Relaxed structures: HfTiGe2

In HfTiGe2, every Ge atom was replaced by C or Si. Each began in the structure of HfTiGe2, and the atoms and the lattice relaxed within its symmetry.

HfTiGe2 (Amm2), relaxed in PBE (CP2K):
{"group": "Amm2", "cell": {"a": 7.518, "b": 3.848, "c": 4.914}, "sites": [["Ge", "4c", 0.2617, 0, 0.5521], ["Hf", "2a", 0, 0, 0.0229], ["Ti", "2b", 0.5, 0, 0.0759]]}

HfTiC2 (P-6m2), unstable to distortion according to a learned potential, relaxed in PBEsol (VASP):
{"group": "P-6m2", "cell": {"a": 3.245, "c": 4.812}, "sites": [["C", "2h", "1/3", "2/3", 0.2805], ["Hf", "1e", "2/3", "1/3", 0], ["Ti", "1b", 0, 0, 0.5]]}

HfTiC2 (started in P-6m2), unstable to distortion according to a learned potential, relaxed in PBE (CP2K):
{"group": "Amm2", "cell": {"a": 4.894, "b": 3.261, "c": 5.649}, "sites": [["C", "4c", 0.2756, 0, 0.5508], ["Hf", "2a", 0, 0, 0.884], ["Ti", "2b", 0.5, 0, 0.2175]]}

HfTiSi2 (Cmmm), unstable to distortion according to a learned potential, relaxed in PBE (CP2K):
{"group": "Cmmm", "cell": {"a": 3.776, "b": 4.532, "c": 7.546}, "sites": [["Hf", "2b", 0, 0.5, 0], ["Si", "4k", 0, 0, 0.2624], ["Ti", "2c", 0, 0.5, 0.5]]}

HfTiSi2 (Amm2), held on the lattice of HfTiGe2, relaxed in PBEsol (VASP):
{"group": "Amm2", "cell": {"a": 7.462, "b": 3.799, "c": 4.773}, "sites": [["Hf", "2a", 0, 0, 0.0166], ["Si", "4c", 0.2624, 0, 0.5526], ["Ti", "2b", 0.5, 0, 0.0813]]}

HfTiSi2 (Amm2), held on the lattice of HfTiGe2, relaxed in PBE (CP2K):
{"group": "Amm2", "cell": {"a": 7.518, "b": 3.849, "c": 4.914}, "sites": [["Hf", "2a", 0, 0, 0.0194], ["Si", "4c", 0.2618, 0, 0.5529], ["Ti", "2b", 0.5, 0, 0.0778]]}
